Crystal record: SrPdSn2 (Cmcm)

This crystal was modelled from BaPdSb2 (Cmcm) by replacing Sb by Sn, then replacing Ba by Sr.

Our DFT code relaxed the cell in r2SCAN, with our DFT code's soft PAW datasets, plane waves to 500 eV, Gaussian smearing of 0.1 eV. A copy was also relaxed with the hybrid HSE06 (our DFT code), PBEsol (our DFT code) and the machine-learned potential PET-OMat-S.

Computing times, on virtual CPUs of a shared AMD EPYC server
Method | k-points | One run
r2SCAN (our DFT code) | 8×8×8 | 2.8 min on 1 CPU
r2SCAN (VASP) | 8×8×8 | not given
PBEsol (our DFT code) | 8×8×8 | 96 s on 1 CPU
r2SCAN+SOC (our DFT code) | 8×8×8 | 2 min on 4 CPUs
OFR2 (VASP) | 8×8×8 | not given
HSE06 (our DFT code) | 7×7×7 | 63 s on 12 CPUs
HSEsol (our DFT code) | 7×7×7 | 58 s on 12 CPUs
PET-OMat-S | n/a | under 1 s on 1 CPU
One run is the wall time to compute the 8-atom cell from scratch, at fixed geometry with those k-points, plus any analysis of its bands, orbitals and charges, which differs between methods.

HSE06 tends to make a metal's bands too wide and its moments too large, so a GGA is often nearer to measurement. The density of states is a broadened average over interpolated bands, and can be 20% or more from the value at the Fermi level itself.

Property | r2SCAN | HSE06 | PBEsol | PET-OMat-S
Formation energy (eV/atom) | −0.723 | −0.753 | −0.717 | −0.675
Volume per atom (Å³) | 26.29 | 26.14 | 25.61 | 27.07
Bulk modulus (GPa) | n/a | 60 | 63 | 52
Density of states at E_F (states/eV per atom) | 0.40 | 0.34 | 0.44 | n/a
Shear modulus (GPa) | n/a | 26 | 23 | 19
Debye temperature from elasticity (K) | n/a | 219 | 208 | 186
Highest phonon at Γ (cm⁻¹) | n/a | 189 | 199 | 187

It has no band gap in r2SCAN. It has none in HSE06 or HSEsol either.

At 0 K, PBEsol finds no imaginary vibration at the zone centre, though PET-OMat-S finds a vibration that is very soft or unstable.

The crystal is orthorhombic (Cmcm). Its primitive cell in POSCAR format:
SrPdSn2
1.0
4.6552 0 0
0 0 4.5724
2.3276 -9.881 0
Pd Sn Sr
2 4 2
Direct
0.3235 0.75 0.3529
0.6765 0.25 0.6471
0.4573 0.75 0.0854
0.5427 0.25 0.9146
0.7499 0.75 0.5001
0.2501 0.25 0.4999
0.1099 0.75 0.7802
0.8901 0.25 0.2198